Relaxed structures: Cu3NbSe3S

Biaxial strain was applied to Cu3NbSe3S in the (11-20) plane. Positive strain is tensile. Indices refer to the conventional cell of the ordered crystal (R3m). On the cubic axes of the simpler crystal in which Se and S aren't told apart, (11-20) is of the type {110}. The atoms and the rest of the lattice relaxed, so that the only stress is the imposed one.

Cu3NbSe3S (R3m), relaxed in r2SCAN (our DFT code):
{"group": "R3m", "cell": {"a": 7.883, "c": 9.881}, "sites": [["Cu", "9b", 0.1698, 0.3396, 0.8363], ["Nb", "3a", 0, 0, 0.9994], ["S", "3a", 0, 0, 0.2338], ["Se", "9b", 0.0053, 0.5027, 0.2527]]}

Cu3NbSe3S (R3m), relaxed in PBE+D3(BJ)-ATM (our DFT code):
{"group": "R3m", "cell": {"a": 7.797, "c": 9.754}, "sites": [["Cu", "9b", 0.1696, 0.3393, 0.8364], ["Nb", "3a", 0, 0, 0.9992], ["S", "3a", 0, 0, 0.2379], ["Se", "9b", 0.0116, 0.5058, 0.2512]]}

Cu3NbSe3S (R3m), -1% biaxial strain in the (11-20) plane, relaxed in r2SCAN (our DFT code):
{"group": "Cm", "cell": {"a": 7.927, "b": 7.934, "c": 5.562, "beta": 91.26}, "sites": [["Cu", "2a", 0.0059, 0, 0.5037], ["Cu", "4b", 0.2514, 0.2453, 0.9921], ["Nb", "2a", 0.4994, 0.5, 0.0015], ["S", "2a", 0.2365, 0, 0.7654], ["Se", "2a", 0.2471, 0.5, 0.741], ["Se", "4b", 0.0041, 0.2532, 0.252]]}

Cu3NbSe3S (R3m), -1% biaxial strain in the (11-20) plane, relaxed in PBE (VASP):
{"group": "Cm", "cell": {"a": 8.025, "b": 8.011, "c": 5.624, "beta": 91.45}, "sites": [["Cu", "2a", 0.0059, 0, 0.5039], ["Cu", "4b", 0.2513, 0.2453, 0.9924], ["Nb", "2a", 0.4995, 0.5, 0.0013], ["S", "2a", 0.2343, 0, 0.7676], ["Se", "2a", 0.2487, 0.5, 0.7415], ["Se", "4b", 0.0046, 0.2521, 0.2505]]}

Cu3NbSe3S (R3m), +1% biaxial strain in the (11-20) plane, relaxed in r2SCAN (our DFT code):
{"group": "Cm", "cell": {"a": 8.087, "b": 7.835, "c": 5.674, "beta": 91.26}, "sites": [["Cu", "2a", 0.0062, 0, 0.503], ["Cu", "4b", 0.2513, 0.2453, 0.9956], ["Nb", "2a", 0.4994, 0.5, 0.9998], ["S", "2a", 0.2311, 0, 0.7671], ["Se", "2a", 0.2528, 0.5, 0.743], ["Se", "4b", 0.0039, 0.2548, 0.248]]}

Cu3NbSe3S (R3m), +1% biaxial strain in the (11-20) plane, relaxed in PBE (VASP):
{"group": "Cm", "cell": {"a": 8.188, "b": 7.91, "c": 5.738, "beta": 91.45}, "sites": [["Cu", "2a", 0.006, 0, 0.5029], ["Cu", "4b", 0.2512, 0.2453, 0.9958], ["Nb", "2a", 0.4995, 0.5, 0.9997], ["S", "2a", 0.2289, 0, 0.7693], ["Se", "2a", 0.2544, 0.5, 0.7437], ["Se", "4b", 0.0044, 0.2538, 0.2464]]}

Cu3NbSe3S (R3m), +2% biaxial strain in the (11-20) plane, relaxed in r2SCAN (our DFT code):
{"group": "Cm", "cell": {"a": 8.167, "b": 7.789, "c": 5.73, "beta": 91.26}, "sites": [["Cu", "2a", 0.0063, 0, 0.5027], ["Cu", "4b", 0.2513, 0.2453, 0.997], ["Nb", "2a", 0.4994, 0.5, 0.9991], ["S", "2a", 0.2285, 0, 0.7681], ["Se", "2a", 0.2556, 0.5, 0.7441], ["Se", "4b", 0.0038, 0.2555, 0.246]]}

Cu3NbSe3S (R3m), +2% biaxial strain in the (11-20) plane, relaxed in PBE (VASP):
{"group": "Cm", "cell": {"a": 8.269, "b": 7.862, "c": 5.795, "beta": 91.45}, "sites": [["Cu", "2a", 0.0061, 0, 0.5025], ["Cu", "4b", 0.2512, 0.2453, 0.9972], ["Nb", "2a", 0.4995, 0.5, 0.9991], ["S", "2a", 0.2263, 0, 0.7702], ["Se", "2a", 0.2571, 0.5, 0.7448], ["Se", "4b", 0.0043, 0.2547, 0.2445]]}

Cu3NbSe3S (R3m), +2% biaxial strain in the (11-20) plane, relaxed in PBE+D3(BJ)-ATM (our DFT code):
{"group": "Cm", "cell": {"a": 8.068, "b": 7.7, "c": 5.664, "beta": 91.16}, "sites": [["Cu", "2a", 0.0063, 0, 0.5021], ["Cu", "4b", 0.2515, 0.2455, 0.9976], ["Nb", "2a", 0.4992, 0.5, 0.999], ["S", "2a", 0.2324, 0, 0.7638], ["Se", "2a", 0.2512, 0.5, 0.739], ["Se", "4b", 0.004, 0.2602, 0.2504]]}

Cu3NbSe3S (R3m), +2% biaxial strain in the (11-20) plane, other dimensions held, relaxed in r2SCAN (our DFT code):
{"group": "Cm", "cell": {"a": 8.167, "b": 7.883, "c": 5.73, "beta": 91.26}, "sites": [["Cu", "2a", 0.0063, 0, 0.5031], ["Cu", "4b", 0.2513, 0.2452, 0.9956], ["Nb", "2a", 0.4994, 0.5, 0.9997], ["S", "2a", 0.2288, 0, 0.7692], ["Se", "2a", 0.2553, 0.5, 0.7454], ["Se", "4b", 0.0038, 0.253, 0.2457]]}

Cu3NbSe3S (R3m), +2% biaxial strain in the (11-20) plane, other dimensions held, relaxed in PBE (VASP):
{"group": "Cm", "cell": {"a": 8.269, "b": 7.962, "c": 5.795, "beta": 91.45}, "sites": [["Cu", "2a", 0.0061, 0, 0.503], ["Cu", "4b", 0.2512, 0.2452, 0.9958], ["Nb", "2a", 0.4996, 0.5, 0.9996], ["S", "2a", 0.2266, 0, 0.7713], ["Se", "2a", 0.2569, 0.5, 0.7461], ["Se", "4b", 0.0042, 0.252, 0.2441]]}
